Crystal record: Sr2IrZn (R3m)

Sr2IrZn was built from Sr2PtZn (R3m) by replacing Pt by Ir.

How was it computed?
We optimised the atoms and lattice with plane-wave r2SCAN in our DFT code, keeping the symmetry. For comparison we relaxed it with the hybrid HSE06 (our DFT code).

Computing times, on virtual CPUs of a shared AMD EPYC server
Method | k-points | One run
r2SCAN (our DFT code) | 11×11×11 | 1.9 min on 1 CPU
MS1 (VASP) | 11×11×11 | not given
r2SCAN+rVV10+SOC (our DFT code) | 11×11×11 | 2.8 min on 8 CPUs
HSE06 (our DFT code) | 9×9×9 | 78 s on 8 CPUs
One run is the wall time to compute the 4-atom cell from scratch, at fixed geometry with those k-points, plus any analysis of its bands, orbitals and charges, which differs between methods.

The plasma energy is the unscreened one, from the bands' slopes on the Fermi surface, which was sampled on a fine grid of its own, and not on the k-mesh. It is not the plasmon's energy, which is shifted by transitions between bands. Among metals that have been measured, Drude fits to optical data mostly come within 10% of such values for simple and noble metals. They are up to about 40% lower for transition metals and their compounds, and lower still for strongly correlated ones. The mean over directions is a root mean square. Spin-orbit coupling can matter with Ir: in tests on metals with 5d elements, it lowered the plasma energy by 5% typically and 17% at most. The resistivity is only the part that phonons cause in a perfect, ordered crystal, by the Boltzmann equation with harmonic phonons and no thermal expansion. In tests, half of 74 compounds measured 1.1 to 2 times r2SCAN's value, or 1.2 to 2.1 times PBEsol's, in part from their defects. A quarter measured more, carbides often several times as much, and a few about a third less than was computed. Spin-orbit coupling is left out, and can matter with Ir: in tests with Ta, W, Re, Ir and Pt, leaving it out put the resistivity 4 to 36% low. The mean over directions is the inverse of the mean conductivity, and is near a polycrystal's value. HSE06 tends to make a metal's bands too wide and its moments too large, so a GGA is often nearer to measurement.

Where are the atoms?
data_Sr2IrZn
_symmetry_space_group_name_H-M 'R3m'
_symmetry_Int_Tables_number 160
_cell_length_a 4.348
_cell_length_b 4.348
_cell_length_c 23.972
_cell_angle_alpha 90
_cell_angle_beta 90
_cell_angle_gamma 120
loop_
_atom_site_label
_atom_site_fract_x
_atom_site_fract_y
_atom_site_fract_z
Zn1 0 0 0.2477
Sr1 0 0 0.9967
Sr2 0 0 0.8322
Ir1 0 0 0.5812

What is known of its stability?
At 0 K, r2SCAN finds no imaginary vibration in a supercell of 256 atoms.

What does the calculation predict?
Property | Method and value
Formation energy (eV/atom) | r2SCAN gives −0.350, HSE06 gives −0.299
Volume per atom (Å³) | r2SCAN gives 32.70, HSE06 gives 33.19
Resistivity from phonons at 300 K (mean over directions), in μΩ cm | r2SCAN gives 22.1
Drude plasma energy (mean over directions), in eV | r2SCAN gives 3.80

It has no band gap in r2SCAN. It has none in HSE06 either. Local-orbital LDA in the program SIESTA disagrees on the volume per atom, giving 29.50 Å³.